Computed properties of NaLi2MoF6 (R-3)

The starting structure is a calculated one from the Alexandria database (agm004957155).

How was it computed?
We optimised the atoms and lattice with plane-wave r2SCAN in VASP, keeping the symmetry. We then ran the hybrid HSE06 (VASP) on the result. For comparison we relaxed it with PBEsol (VASP).

Computing times, on virtual CPUs of a shared Intel Xeon server
Method | k-points | One run
r2SCAN (VASP) | 8×8×8 | 5.6 min on 16 CPUs
PBEsol (VASP) | 8×8×8 | 3.9 min on 6 CPUs
r2SCAN+rVV10 (VASP) | 8×8×8 | 13 min on 8 CPUs
MS1 (VASP) | 8×8×8 | 9.6 min on 8 CPUs
DSH (VASP) | 4×4×4 | 20 min on 16 CPUs
HSE06 (VASP) | 3×3×3 | 4.2 min on 12 CPUs
One run is the wall time to compute the 10-atom cell from scratch, at fixed geometry with those k-points, plus any analysis of its bands, orbitals and charges, which differs between methods. One run of DSH (VASP) leaves out the run for its permittivity. Semilocal runs correct the energies, forces and stresses of HSE06 (VASP) for a coarse k-mesh, and a single run's time leaves them out.

The HSE06 k-mesh is coarse, which can put its gap about 0.1 eV off. The spins were started parallel, and another order may lie lower.

Where are the atoms?
{"space_group": "R-3 (No. 148, hexagonal axes)", "abc_angstrom": [5.242, 5.242, 14.934], "angles": [90, 90, 120], "sites": [["Li", "6c", 0, 0, 0.3011], ["F", "18f", 0.0234, 0.3782, 0.0771], ["Na", "3a", 0, 0, 0], ["Mo", "3b", 0, 0, 0.5]]}

What does the calculation predict?
Property | Method and value
Band gap (eV) | r2SCAN gives 3.07, HSE06 gives 4.53, PBEsol gives 1.92
Formation energy (eV/atom) | r2SCAN gives −2.943, PBEsol gives −2.620
Spin moment per atom (μB) | r2SCAN gives 0.30, HSE06 gives 0.30, PBEsol gives 0.30
Volume per atom (Å³) | r2SCAN gives 11.85, PBEsol gives 12.02

In r2SCAN the valence edge is mainly Mo d; the conduction edge is mainly Mo d. The hybrid DSH in the program VASP disagrees on the band gap, giving 8.36 eV. The Bethe-Salpeter method HSE06+BSE in the program VASP has no result, as its attraction between an electron and a hole came out nearly as large as the gap, or larger. PBEsol+DMFT in the program w2dynamics has no result, as its self-consistent loop didn't settle.

What is known of its stability?
At 0 K, the machine-learned potential SevenNet-l3i5 finds no imaginary vibration in a supercell of 80 atoms.